Relaxed structures: NbCr2

Biaxial strain was applied to NbCr2 in the (111) plane. Positive strain is tensile. The atoms and the rest of the lattice relaxed, so that the only stress is the imposed one.

NbCr2 (Fd-3m), -2% biaxial strain in the (111) plane, relaxed in PBE (GPAW):
{"group": "R-3m", "cell": {"a": 4.81, "c": 12.282}, "sites": [["Cr", "3a", 0, 0, 0], ["Cr", "9d", 0, 0.5, 0.5], ["Nb", "6c", 0, 0, 0.3751]]}

NbCr2 (Fd-3m), -1% biaxial strain in the (111) plane, relaxed in PBE (GPAW):
{"group": "R-3m", "cell": {"a": 4.859, "c": 12.153}, "sites": [["Cr", "3a", 0, 0, 0], ["Cr", "9d", 0, 0.5, 0.5], ["Nb", "6c", 0, 0, 0.3751]]}

NbCr2 (Fd-3m), +1% biaxial strain in the (111) plane, relaxed in PBE (GPAW):
{"group": "R-3m", "cell": {"a": 4.957, "c": 11.891}, "sites": [["Cr", "3b", 0, 0, 0.5], ["Cr", "9e", 0, 0.5, 0], ["Nb", "6c", 0, 0, 0.1251]]}

NbCr2 (Fd-3m), +2% biaxial strain in the (111) plane, relaxed in PBE (GPAW):
{"group": "R-3m", "cell": {"a": 5.006, "c": 11.761}, "sites": [["Cr", "3b", 0, 0, 0.5], ["Cr", "9e", 0, 0.5, 0], ["Nb", "6c", 0, 0, 0.1253]]}

NbCr2 (Fd-3m), +2% biaxial strain in the (111) plane, other dimensions held, relaxed in PBE (GPAW):
{"group": "R-3m", "cell": {"a": 5.006, "c": 12.022}, "sites": [["Cr", "3b", 0, 0, 0.5], ["Cr", "9e", 0, 0.5, 0], ["Nb", "6c", 0, 0, 0.1252]]}
